Relaxed structures: Au4SnGeSb2

The Sn and Sb atoms of Au4SnGeSb2 were arranged in different patterns on the sites that they share. All patterns used one cell of 16 atoms with 6 of these sites, and the atoms and the lattice relaxed.

Au4SnGeSb2 (P2/m), relaxed in r2SCAN:
{"group": "P2/m", "cell": {"a": 6.733, "b": 4.033, "c": 6.956, "beta": 110.27}, "sites": [["Au", "2m", 0.2326, 0, 0.7338], ["Au", "2n", 0.2407, 0.5, 0.2577], ["Ge", "1f", 0, 0.5, 0.5], ["Sb", "1e", 0.5, 0.5, 0], ["Sb", "1g", 0.5, 0, 0.5], ["Sn", "1a", 0, 0, 0]]}

Au4SnGeSb2 (P2/m), relaxed in PBEsol:
{"group": "P2/m", "cell": {"a": 6.62, "b": 4.033, "c": 6.926, "beta": 110.69}, "sites": [["Au", "2m", 0.2302, 0, 0.7321], ["Au", "2n", 0.2396, 0.5, 0.2581], ["Ge", "1f", 0, 0.5, 0.5], ["Sb", "1e", 0.5, 0.5, 0], ["Sb", "1g", 0.5, 0, 0.5], ["Sn", "1a", 0, 0, 0]]}

Au4SnGeSb2 (Cmmm), relaxed in r2SCAN:
{"group": "Cmmm", "cell": {"a": 7.788, "b": 11.268, "c": 4.054}, "sites": [["Au", "4g", 0.2317, 0, 0], ["Au", "4j", 0, 0.2417, 0.5], ["Ge", "2d", 0, 0, 0.5], ["Sb", "4e", 0.25, 0.25, 0], ["Sn", "2c", 0, 0.5, 0.5]]}

Au4SnGeSb2 (Cmmm), relaxed in PBEsol:
{"group": "Cmmm", "cell": {"a": 7.632, "b": 11.183, "c": 4.069}, "sites": [["Au", "4g", 0.2296, 0.5, 0], ["Au", "4j", 0, 0.2592, 0.5], ["Ge", "2c", 0, 0.5, 0.5], ["Sb", "4e", 0.25, 0.25, 0], ["Sn", "2d", 0, 0, 0.5]]}

Au4SnGeSb2 (Imma), Imma order with 62% unlike pairs, relaxed in PBEsol:
{"group": "Imma", "cell": {"a": 8.123, "b": 11.138, "c": 7.655}, "sites": [["Au", "4e", 0, 0.25, 0.5181], ["Au", "4e", 0, 0.25, 0.9797], ["Au", "8g", 0.25, 0.0093, 0.75], ["Ge", "4d", 0.25, 0.25, 0.75], ["Sb", "4b", 0, 0, 0.5], ["Sb", "4c", 0.25, 0.25, 0.25], ["Sn", "4a", 0, 0, 0]]}

Au4SnGeSb2 (Imma), Imma order with 46% unlike pairs, relaxed in r2SCAN:
{"group": "Imma", "cell": {"a": 7.865, "b": 8.041, "c": 11.205}, "sites": [["Au", "8h", 0, 0.0002, 0.7414], ["Au", "8i", 0.2335, 0.25, 0.5002], ["Ge", "4b", 0, 0, 0.5], ["Sb", "4a", 0, 0, 0], ["Sb", "4c", 0.25, 0.25, 0.25], ["Sn", "4d", 0.25, 0.25, 0.75]]}

Au4SnGeSb2 (Imma), Imma order with 46% unlike pairs, relaxed in PBEsol:
{"group": "Imma", "cell": {"a": 7.687, "b": 8.092, "c": 11.125}, "sites": [["Au", "8h", 0, 0.0004, 0.7593], ["Au", "8i", 0.2309, 0.25, 0.9998], ["Ge", "4a", 0, 0, 0], ["Sb", "4b", 0, 0, 0.5], ["Sb", "4c", 0.25, 0.25, 0.25], ["Sn", "4d", 0.25, 0.25, 0.75]]}
